Crystal record: WTaAl2 (P3m1)

WTaAl2 was modelled from TiNbAl2 (P3m1; itself made from Ti by substitution) by replacing Nb by Ta, then replacing Ti by W.

VASP relaxed the cell in PBE, with PBE PAW potentials (Al, Ta_pv, W_sv), a 450 eV cutoff, Gaussian smearing of 0.1 eV. A copy was also relaxed with the machine-learned potential PET-MAD-S 1.6.

Computing times, on virtual CPUs of a shared server
Method | k-points | One run
PBE (VASP) | 12×12×1 | 3.6 min on 1 CPU
r2SCAN (VASP) | 12×12×1 | 22 min on 2 CPUs
PET-MAD-S 1.6 | n/a | under 1 s on 1 CPU
One run is the wall time to compute the 12-atom cell from scratch, at fixed geometry with those k-points, plus any analysis of its bands, orbitals and charges, which differs between methods.

A machine-learned potential finds that this structure, once disturbed, distorts and gains at least 79 meV per atom. The density of states is a broadened average over interpolated bands, and can be 20% or more from the value at the Fermi level itself.

The crystal is trigonal (P3m1). Its primitive cell in fractional coordinates:
a, b, c = 2.877, 2.877, 27.858 Å; α, β, γ = 90°, 90°, 120°
Al 0.6667 0.3333 0.0384
Al 0 0 0.1208
Al 0.6667 0.3333 0.2022
Al 0.6667 0.3333 0.5488
Al 0 0 0.7921
Al 0.6667 0.3333 0.8741
W 0.6667 0.3333 0.3746
W 0 0 0.6292
W 0.6667 0.3333 0.7132
Ta 0 0 0.2848
Ta 0 0 0.4648
Ta 0 0 0.9568

Method | Formation energy (eV/atom) | Volume per atom (Å³) | Density of states within 0.4 eV of E_F (states/eV per atom)
PBE | 0.081 | 16.64 | 0.69
PET-MAD-S 1.6 | 0.070 | 16.30 | n/a

It has no band gap in PBE, and the states at the Fermi level are mainly W d and Ta d.

At 0 K, PET-MAD-S 1.6 finds it unstable, with imaginary vibration at the zone centre (down to 79i cm⁻¹). In PBE it is unstable against its elements.